Crystal record: BaYFe3O7 (Cmm2)

The starting structure is that of SrYAl3O7 (Cmm2), with Al replaced by Fe, and Sr replaced by Ba.

VASP relaxed the atoms and the lattice in PBE+U, with PBE PAW potentials (O, Fe_pv, Y_sv, Ba_sv_GW), a 520 eV cutoff, Gaussian smearing of 0.05 eV, U = 5.3 eV on Fe d and 3×3×4 k-points along the computed cell's own vectors. r2SCAN was run once at that geometry, with no U, from the same starting spins. The spins are collinear and spin–orbit coupling is left out, so no moment has an orbital part. An atom's moment is the part within a sphere round it, so the atoms' moments needn't add up to the cell's. In a test, such moments on V to Ni lay typically 0.2 to 0.4 μB from measured ordered moments. In a test, a search of spin orders like the one below ended with antiparallel spins for three in four known antiferromagnets, and with parallel ones for seven in eight ferromagnets.

Computing times, on virtual CPUs of a shared Intel Xeon server
Method | k-points | Work | Runs | Total CPU time
PBE+U (VASP) | 3×3×4 | 1 cell of 24 atoms, relaxed | 6 | 3.1 h
r2SCAN (VASP) | 3×3×4 | 1 cell of 24 atoms, fixed geometry | 1 | 53 min
A total includes any relaxation, mostly from another method's geometry, and further runs for band edges, spin states, other properties or references, whose cells and meshes can differ.

The PBE+U formation energy is against the pure elements, each relaxed by the same method but with no U on Fe. It includes the fitted corrections of Wang et al. (2021) that the Materials Project uses: −0.687 eV for each O and −2.256 eV for each Fe. In a test on known compounds, such values lay typically 0.05 eV per atom from measured enthalpies, and over 0.18 in one case of ten. It doesn't show whether the crystal is stable against other compounds.

Net spin moment of the 24-atom cell: PBE+U gives 10.00 μB, r2SCAN gives 10.00 μB
Formation energy: PBE+U gives −2.411 eV/atom
Volume: PBE+U gives 15.27 Å³ per atom

In PBE+U the state given has antiparallel spins that don't cancel, and a gap at the computed k-points. Its spins started with sizes of 5 μB on Fe. The crystal was first relaxed from a start with parallel spins, and two other patterns of signs were then tried at that geometry. The lower lay 136 meV per atom of Fe below the first state, so it was relaxed in its turn and is the one given. The first had parallel spins, with a net moment of 30.00 μB for this cell. An order that wasn't tried may lie lower. The relaxation kept the symmetry of the atoms and their starting spins. Any distortions of under 0.02 Å were then averaged out.

The crystal is orthorhombic, Cmm2 (No. 35), with a = 11.275 Å, b = 11.972 Å, c = 5.430 Å. These and the sites are of the conventional cell, and the computed one has 24 atoms.

Element | Site | Position | Spin moment in PBE+U (μB) | Spin moment in r2SCAN (μB)
O | 2a | 0, 0, 0.8609 | 0.25 | 0.33
O | 2b | 0, 1/2, 0.2329 | 0.18 | 0.24
O | 8f | 0.1235, 0.2836, 0.1826 | 0.01 | 0.02
O | 8f | 0.2303, 0.1179, 0.7832 | 0.02 | 0.02
O | 4e | 0, 0.3824, 0.6932 | 0.14 | 0.18
O | 4d | 0.1787, 0, 0.3087 | 0.17 | 0.22
Fe | 4e | 0, 0.3639, 0.0380 | 4.15 | 3.90
Fe | 4d | 0.1588, 0, 0.9723 | 4.18 | 3.94
Fe | 4c | 1/4, 1/4, 0.9769 | −4.14 | −3.88
Y | 4d | 0.3457, 0, 0.5351 | 0.02 | 0.02
Ba | 4e | 0, 0.1619, 0.4973 | 0.00 | 0.00